Relaxed structures: Cd2SeTe

In strained Cd2SeTe, one Te atom in 7 was replaced by Sb or I. All runs used one cell of 28 atoms, in which the atoms and the lattice normal to the strained plane relaxed.

Sb substituting for Te in Cd2SeTe (R3m), under -1.2% of biaxial strain in the (0001) plane ({111} on the underlying cubic axes), 1 in 7, relaxed in PBE:
{"group": "R3", "cell": {"a": 11.849, "c": 22.497}, "sites": [["Cd", "3a", 0, 0, 0.2923], ["Cd", "3a", 0, 0, 0.784], ["Cd", "9b", 0.0452, 0.2301, 0.9596], ["Cd", "9b", 0.0506, 0.2395, 0.448], ["Cd", "9b", 0.1415, 0.7148, 0.2907], ["Cd", "9b", 0.1423, 0.714, 0.781], ["Sb", "3a", 0, 0, 0.9076], ["Se", "3a", 0, 0, 0.4111], ["Se", "9b", 0.0477, 0.2396, 0.0786], ["Se", "9b", 0.1421, 0.7136, 0.4094], ["Te", "9b", 0.0483, 0.2393, 0.5756], ["Te", "9b", 0.1453, 0.7177, 0.9088]]}

I substituting for Te in Cd2SeTe (R3m), under -1.2% of biaxial strain in the (0001) plane ({111} on the underlying cubic axes), 1 in 7, relaxed in PBE:
{"group": "R3", "cell": {"a": 11.849, "c": 22.687}, "sites": [["Cd", "3a", 0, 0, 0.2918], ["Cd", "3a", 0, 0, 0.7694], ["Cd", "9b", 0.0447, 0.2355, 0.4482], ["Cd", "9b", 0.051, 0.2549, 0.9623], ["Cd", "9b", 0.1429, 0.7163, 0.7811], ["Cd", "9b", 0.1445, 0.7173, 0.2927], ["I", "3a", 0, 0, 0.9077], ["Se", "3a", 0, 0, 0.4103], ["Se", "9b", 0.0485, 0.2372, 0.0786], ["Se", "9b", 0.1423, 0.7168, 0.4109], ["Te", "9b", 0.0504, 0.2379, 0.5752], ["Te", "9b", 0.1417, 0.7132, 0.908]]}
